Relaxed structures: Al3PAs2

In Al3PAs2, one P atom in 5 was replaced by C, Ge or Te. All runs used one cell of 30 atoms, in which the atoms and the lattice relaxed.

Al3PAs2 (Imm2), relaxed in LDA (GPAW):
{"group": "Imm2", "cell": {"a": 3.937, "b": 11.812, "c": 5.568}, "sites": [["Al", "2a", 0, 0, 0.2606], ["Al", "4d", 0, 0.3375, 0.2447], ["As", "4d", 0, 0.166, 0.0006], ["P", "2b", 0, 0.5, 0.9989]]}

C substituting for P in Al3PAs2 (Imm2), 1 in 5, relaxed in LDA (GPAW):
30
Lattice="-5.8168 -5.8334 -2.7651 -5.8168 5.8334 -2.7651 7.7466 0 -5.5107" pbc="T T T"
Al -1.959 -1.88 -9.652
Al -1.959 1.88 -9.652
P -5.85 0 -8.281
P -1.912 0 -8.253
Al 4.17 0 -7.158
Al -7.815 0 -6.96
Al -0.039 -3.901 -6.858
Al -3.894 0 -6.948
Al 0.068 0 -6.928
Al -0.039 3.901 -6.858
As -7.754 -2.002 -5.568
As 3.881 -1.894 -5.598
As 3.881 1.894 -5.598
As -7.754 2.002 -5.568
As -3.807 -1.933 -5.484
As -3.807 1.933 -5.484
As -0.046 -1.923 -5.45
As -0.046 1.923 -5.45
Al -5.819 -1.893 -4.12
Al 1.968 -1.884 -4.103
Al -5.819 1.893 -4.12
Al 1.968 1.884 -4.103
Al -1.942 -1.608 -3.902
Al -1.942 1.608 -3.902
As -5.853 -3.946 -2.814
C -1.942 0 -2.762
As -5.853 3.946 -2.814
P -5.718 0 -2.744
P 1.839 0 -2.717
Al -0.319 0 -1.628

Ge substituting for P in Al3PAs2 (Imm2), 1 in 5, relaxed in LDA (GPAW):
30
Lattice="-5.9382 -5.901 -2.8147 -5.9382 5.901 -2.8147 7.9 0 -5.5918" pbc="T T T"
Al -1.987 -1.937 -9.768
Al -1.987 1.937 -9.768
As 1.995 -3.932 -8.389
P -5.931 0 -8.412
P -2.007 0 -8.414
P 1.924 0 -8.399
As 1.995 3.932 -8.389
Al -7.9 0 -7.088
Al -3.968 0 -7.077
Al -0.047 0 -7.084
Al 0.001 -3.998 -6.993
Al 3.88 0 -7.048
Al 0.001 3.998 -6.993
As -7.917 -1.954 -5.618
As -3.986 -1.969 -5.635
As -0.006 -1.964 -5.638
As 3.939 -1.953 -5.571
As -7.917 1.954 -5.618
As -3.986 1.969 -5.635
As -0.006 1.964 -5.638
As 3.939 1.953 -5.571
Al -5.943 -1.922 -4.181
Al -2.001 -1.945 -4.228
Al 1.943 -1.909 -4.174
Al -5.943 1.922 -4.181
Al -2.001 1.945 -4.228
Al 1.943 1.909 -4.174
Ge -1.966 0 -2.765
P 2.015 0 -2.787
Al 0.054 0 -1.437

Te substituting for P in Al3PAs2 (Imm2), 1 in 5, relaxed in LDA (GPAW):
30
Lattice="-5.9491 -5.9542 -2.8005 -5.9491 5.9542 -2.8005 7.923 0 -5.5817" pbc="T T T"
Al -1.99 -1.943 -9.736
Al -1.99 1.943 -9.736
As 1.993 -3.952 -8.363
P -5.935 0 -8.379
P -2.011 0 -8.397
P 1.915 0 -8.391
As 1.993 3.952 -8.363
Al -7.903 0 -7.057
Al -3.966 0 -7.066
Al -0.056 0 -7.074
Al 0.006 -4.043 -6.954
Al 0.006 4.043 -6.954
Al 3.709 0 -6.88
As -4.009 -1.973 -5.622
As 0.025 -1.981 -5.642
As -7.932 -1.94 -5.58
As -7.932 1.94 -5.58
As -4.009 1.973 -5.622
As 0.025 1.981 -5.642
As 3.955 -2.002 -5.545
As 3.955 2.002 -5.545
Al -1.985 -2.159 -4.322
Al -1.985 2.159 -4.322
Al -5.952 -1.936 -4.16
Al 1.957 -1.941 -4.153
Al -5.952 1.936 -4.16
Al 1.957 1.941 -4.153
Te -1.983 0 -2.784
P 2.044 0 -2.808
Al 0.249 0 -1.309
